Crystal record: Pb3Hg2Te5 (R-3m)

Pb3Hg2Te5 was modelled from Pb3Cd2S5 (R-3m; itself made from PbS by substitution) by replacing S by Te, then replacing Cd by Hg.

Method
VASP relaxed the cell in r2SCAN, with PBE PAW potentials (Te, Hg, Pb_d), a 450 eV cutoff, Gaussian smearing of 0.1 eV. A copy was also relaxed with PBEsol (VASP) and the machine-learned potential PET-MAD-S 1.6.

Computing times, on virtual CPUs of a shared Intel Xeon server
Method | k-points | One run
r2SCAN (VASP) | 8×8×8 | 3.6 min on 16 CPUs
PBEsol (VASP) | 8×8×8 | 3.1 min on 4 CPUs
r2SCAN+rVV10 (VASP) | 8×8×8 | 11 min on 6 CPUs
TASK (VASP) | 8×8×8 | 3.2 min on 6 CPUs
PET-MAD-S 1.6 | n/a | under 1 s on 1 CPU
One run is the wall time to compute the 10-atom cell from scratch, at fixed geometry with those k-points, plus any analysis of its bands, orbitals and charges, which differs between methods.

A machine-learned potential finds that this structure, once disturbed, distorts and gains at least 48 meV per atom. The density of states is a broadened average over interpolated bands, and can be 20% or more from the value at the Fermi level itself.

Structure
The crystal is trigonal (R-3m). Its primitive cell in extended XYZ format, in Å:
10
Lattice="2.2583 3.9115 0 -2.2583 3.9115 0 0 -2.6077 18.2136" pbc="T T T"
Te 0 0 16.308
Te 0 5.215 12.947
Te 0 2.608 9.107
Te 0 0 5.267
Te 0 5.215 1.905
Hg 0 2.608 14.627
Hg 0 2.608 3.587
Pb 0 0 0
Pb 0 0 11.031
Pb 0 5.215 7.183

Properties
Property | Method and value
Formation energy (eV/atom) | r2SCAN gives −0.290, PBEsol gives −0.213, PET-MAD-S 1.6 gives −0.325
Volume per atom (Å³) | r2SCAN gives 32.18, PBEsol gives 30.76, PET-MAD-S 1.6 gives 32.38
Density of states at E_F (states/eV per atom) | r2SCAN gives 0.18, PBEsol gives 0.24

It has no band gap in r2SCAN, and the states at the Fermi level are mainly Te p.

Stability
At 0 K, PET-MAD-S 1.6 finds almost no stiffness against one strain.